Relaxed structures: SbBN2

In SbBN2, one N atom in 16 (next to 3 Sb) was replaced by C, O or S. All runs used one cell of 32 atoms, in which the atoms and the lattice relaxed.

C substituting for N (next to 3 Sb) in SbBN2 (P-3m1), 1 in 16, spin-polarized, relaxed in rev-vdW-DF2 (VASP):
{"group": "P3m1", "cell": {"a": 5.719, "c": 15.799}, "sites": [["B", "1b", "1/3", "2/3", 0.1053], ["B", "1b", "1/3", "2/3", 0.8956], ["B", "3d", 0.3334, 0.1667, 0.8956], ["B", "3d", 0.3338, 0.1669, 0.1052], ["C", "1a", 0, 0, 0.4124], ["N", "1a", 0, 0, 0.8957], ["N", "1c", "2/3", "1/3", 0.1044], ["N", "1c", "2/3", "1/3", 0.5871], ["N", "3d", 0.1668, 0.3336, 0.1048], ["N", "3d", 0.1677, 0.3355, 0.5877], ["N", "3d", 0.5, 0, 0.8957], ["N", "3d", 0.5091, 0.0183, 0.4136], ["Sb", "1b", "1/3", "2/3", 0.3509], ["Sb", "1b", "1/3", "2/3", 0.6645], ["Sb", "3d", 0.3336, 0.1668, 0.6623], ["Sb", "3d", 0.3359, 0.1679, 0.3297]]}

O substituting for N (next to 3 Sb) in SbBN2 (P-3m1), 1 in 16, spin-polarized, relaxed in rev-vdW-DF2 (VASP):
{"group": "P3m1", "cell": {"a": 5.703, "c": 15.746}, "sites": [["B", "1b", "1/3", "2/3", 0.1058], ["B", "1b", "1/3", "2/3", 0.8956], ["B", "3d", 0.3331, 0.1665, 0.1054], ["B", "3d", 0.3333, 0.1667, 0.8957], ["N", "1a", 0, 0, 0.896], ["N", "1c", "2/3", "1/3", 0.1052], ["N", "1c", "2/3", "1/3", 0.5879], ["N", "3d", 0, 0.5, 0.896], ["N", "3d", 0.0056, 0.5028, 0.4118], ["N", "3d", 0.1646, 0.3293, 0.5862], ["N", "3d", 0.1665, 0.3331, 0.1053], ["O", "1a", 0, 0, 0.4179], ["Sb", "1b", "1/3", "2/3", 0.3321], ["Sb", "1b", "1/3", "2/3", 0.6592], ["Sb", "3d", 0.3329, 0.1664, 0.6635], ["Sb", "3d", 0.3339, 0.1669, 0.3362]]}
